Eu12Co6Pb (Im-3)

The starting structure is that of Gd12Co6Pb (Im-3), with Gd replaced by Eu.

Method
VASP relaxed the atoms and the lattice in PBE+U, with PBE PAW potentials (Co, Eu, Pb_d), a 520 eV cutoff, Gaussian smearing of 0.1 eV, U = 6 eV on Eu f and 4×4×4 k-points along the computed cell's own vectors. The spins are collinear and spin–orbit coupling is left out, so no moment has an orbital part. An atom's moment is the part within a sphere round it, so the atoms' moments needn't add up to the cell's. In a test, such moments on V to Ni lay typically 0.2 to 0.4 μB from measured ordered moments. In a test, a search of spin orders like the one below ended with antiparallel spins for three in four known antiferromagnets, and with parallel ones for seven in eight ferromagnets.

Computing times, on virtual CPUs of a shared server
Method | k-points | Work | Runs | Total CPU time
PBE+U (VASP) | 4×4×4 | 1 cell of 19 atoms, relaxed | 4 | 32 h
A total includes any relaxation, mostly from another method's geometry, and further runs for band edges, spin states, other properties or references, whose cells and meshes can differ.

The PBE+U formation energy is against the pure elements, each relaxed by the same method, and has no fitted corrections. In a test on known compounds, such values lay typically 0.05 eV per atom from measured enthalpies, and over 0.18 in one case of ten.

Structure
The crystal is cubic (Im-3). Its 19-atom cell in extended XYZ format, in Å:
19
Lattice="-5.2563 5.2563 5.2563 5.2563 -5.2563 5.2563 5.2563 5.2563 -5.2563" pbc="T T T"
Co 0 5.256 4.171
Co 5.256 0 1.085
Co 5.256 4.171 0
Co 0 1.085 5.256
Co 4.171 0 5.256
Co 1.085 5.256 0
Eu 2.065 3.302 5.256
Eu 3.192 1.955 0
Eu 7.321 1.955 0
Eu -2.065 3.302 5.256
Eu 3.302 5.256 2.065
Eu 1.955 0 3.192
Eu 1.955 0 7.321
Eu 3.302 5.256 -2.065
Eu 5.256 2.065 3.302
Eu 0 3.192 1.955
Eu 5.256 -2.065 3.302
Eu 0 7.321 1.955
Pb 0 0 0

Spin moments in μB, in the same order of atoms:
PBE+U: −1.42 −1.42 −1.42 −1.42 −1.42 −1.42 6.84 6.84 6.84 6.84 6.84 6.84 6.84 6.84 6.84 6.84 6.84 6.84 0.01

Results
Net spin moment of the 19-atom cell: PBE+U gives 82.27 μB
Formation energy: PBE+U gives 0.080 eV/atom
Volume: PBE+U gives 30.57 Å³ per atom

In PBE+U the state given has antiparallel spins that don't cancel, and no gap or one of under 0.1 eV. Its spins started with sizes of 2.5 μB on Co and 7 μB on Eu. The crystal was first relaxed from a start with the spin of Eu opposed to those of the 3d metals, and one other pattern of signs was then tried at that geometry. The first state is the one given. The other had parallel spins, with a net moment of 92.94 μB for this cell, and lay 56 meV per atom of Co or Eu above it. An order that wasn't tried may lie lower. The relaxation kept the symmetry of the atoms and their starting spins. Any distortions of under 0.02 Å were then averaged out.

As the formation energy is positive, the crystal is unstable against its elements in this method.